Orthorhombic Zr2MnGeSi3 from first principles

The starting structure is that of Zr2CuSi4 (Cmcm), with Cu replaced by Mn, and the Si on one of its sites replaced by Ge.

Method
VASP relaxed the atoms and the lattice in PBE, with PBE PAW potentials (Si, Mn_pv, Ge_d, Zr_sv), a 520 eV cutoff, Gaussian smearing of 0.1 eV and 7×7×7 k-points along the computed cell's own vectors. The spins are collinear and spin–orbit coupling is left out, so no moment has an orbital part. An atom's moment is the part within a sphere round it, so the atoms' moments needn't add up to the cell's. In a test, such moments on V to Ni lay typically 0.2 to 0.4 μB from measured ordered moments. In a test, a search of spin orders like the one below ended with antiparallel spins for three in four known antiferromagnets, and with parallel ones for seven in eight ferromagnets.

Computing times, on virtual CPUs of a shared server
Method | k-points | Work | Runs | Total CPU time
PBE (VASP) | 7×7×7 | 1 cell of 14 atoms, relaxed | 6 | 8.5 h
A total includes any relaxation, mostly from another method's geometry, and further runs for band edges, spin states, other properties or references, whose cells and meshes can differ.

The PBE formation energy is against the pure elements, each relaxed by the same method, and has no fitted corrections. In a test on known compounds, such values lay typically 0.05 eV per atom from measured enthalpies, and over 0.18 in one case of ten. It doesn't show whether the crystal is stable against other compounds.

Structure
The crystal is orthorhombic, Cmcm (No. 63), with a = 3.710 Å, b = 33.675 Å, c = 3.693 Å. These and the sites are of the conventional cell, and the computed one has 14 atoms.

Element | Site | Position | Spin moment in PBE (μB)
Si | 4c | 0, 0.5235, 1/4 | 0.00
Si | 4c | 0, 0.3902, 1/4 | 0.00
Si | 4c | 0, 0.1100, 1/4 | 0.00
Mn | 4c | 0, 0.2501, 1/4 | 2.26
Ge | 4c | 0, 0.2019, 3/4 | −0.08
Zr | 4c | 0, 0.6730, 1/4 | −0.09
Zr | 4c | 0, 0.0459, 3/4 | 0.00

Results
Net spin moment of the 14-atom cell: PBE gives 4.20 μB
Formation energy: PBE gives −0.577 eV/atom
Volume: PBE gives 16.48 Å³ per atom

In PBE the state given has parallel spins, and no gap or one of under 0.1 eV. Its spins started with sizes of 4 μB on Mn. The crystal was first relaxed from a start with parallel spins, and two other patterns of signs were then tried at that geometry. The first state is the one given. The nearest other had antiparallel spins that cancel, and lay 4 meV per atom of Mn above it. So small a difference leaves the true order open. The relaxation kept the symmetry of the atoms and their starting spins. Any distortions of under 0.02 Å were then averaged out.